Relaxed structures: ZrTe2

In a sheet of ZrTe2, every Te atom was replaced by S or Se. Each began in the structure of ZrTe2, and the atoms and the in-plane lattice relaxed within its symmetry.

A sheet of ZrTe2, relaxed in LDA (VASP):
3
Lattice="3.8478 0 0 -1.9239 3.3323 0 0 0 16.6481" pbc="T T F"
Te 1.924 1.111 6.516
Zr 0 0 8.324
Te 0 2.222 10.132

A sheet of ZrSe2, relaxed in LDA (VASP):
3
Lattice="3.7129 0 0 -1.8564 3.2155 0 0 0 16.368" pbc="T T F"
Se 1.856 1.072 6.611
Zr 0 0 8.184
Se 0 2.144 9.757
